Relaxed structures: LaNiO3

In LaNiO3, a fraction x of the Ni atoms was replaced by Co. Every composition used one cell of 10 atoms with 2 of these sites, and the atoms and the lattice relaxed.

La2CoNiO6 (R-3), spin-polarized, relaxed in HSEsol:
{"group": "R-3", "cell": {"a": 5.422, "c": 12.951}, "sites": [["Co", "3a", 0, 0, 0], ["La", "6c", 0, 0, 0.2495], ["Ni", "3b", 0, 0, 0.5], ["O", "18f", 0.0148, 0.5623, 0.7483]]}
